Computed properties of Sr3Be3Sb2AsH3 (R3)

This crystal was built from SrBeAsH (P3m1) by replacing 66.7% of the As by Sb in an ordered pattern.

Method
r2SCAN: meta-GGA DFT (our DFT code), gave the structure
G0W0@r2SCAN: many-body GW (VASP), at the r2SCAN geometry
PBEsol: plane-wave DFT (our DFT code), relaxed for itself

Computing times, on virtual CPUs of a shared AMD EPYC server
Method | k-points | One run
r2SCAN (our DFT code) | 4×4×4 | 41 s on 1 CPU
PBEsol (our DFT code) | 4×4×4 | 25 s on 1 CPU
r2SCAN+D3(BJ)-ATM (our DFT code) | 4×4×4 | 52 s on 2 CPUs
HSE06 (VASP) | 3×3×3 | not given
HISS+SOC (our DFT code) | 3×3×3 | 4.3 min on 2 CPUs
G0W0@r2SCAN (VASP) | 2×2×2 | not given
evGW0@PBEsol (VASP) | 2×2×2 | not given
One run is the wall time to compute the 12-atom cell from scratch, at fixed geometry with those k-points, plus any analysis of its bands, orbitals and charges, which differs between methods. Semilocal runs correct the energies, forces and stresses of HSE06 (VASP) and HISS+SOC (our DFT code) for a coarse k-mesh, and a single run's time leaves them out.

The G0W0@r2SCAN gap is rough, as its basis and k-mesh aren't fully converged. Spin-orbit coupling is left out of the properties listed below, though the crystal holds Sb.

Properties
Band gap (eV): r2SCAN gives 1.82, G0W0@r2SCAN gives 2.31, PBEsol gives 1.38
Formation energy (eV/atom): r2SCAN gives −0.770, PBEsol gives −0.678
Volume per atom (Å³): r2SCAN gives 18.24, PBEsol gives 17.52
Mean static permittivity: r2SCAN gives 13.3, PBEsol gives 14.1

In r2SCAN the gap is indirect; the valence edge is mainly Sb p and As p; the conduction edge is mainly Sr d and Be p. The self-consistent evGW0@PBEsol in the program VASP gives a band gap of 2.26 eV.

Stability
At 0 K, r2SCAN finds no imaginary vibration at the zone centre. Its r2SCAN energy of mixing from SrBeAsH and SrBeSbH in the P3m1 structure is +7 meV/atom.

Structure
The crystal is trigonal (R3). Its primitive cell in extended XYZ format, in Å:
12
Lattice="4.1586 0 4.8716 -2.0793 3.6015 4.8716 -2.0793 -3.6015 4.8716" pbc="T T T"
H -2.145 -1.255 5.464
H 0.08 2.371 5.464
H 2.065 -1.117 5.464
Be -2.198 -1.283 6.921
Be 0.131 2.34 6.921
Be 2.067 -1.056 6.921
Sb 0 -2.401 7.493
Sb -2.079 1.2 7.474
As 2.079 1.2 7.504
Sr -2.057 3.552 4.912
Sr -0.054 0.005 4.912
Sr 0.031 0.044 9.783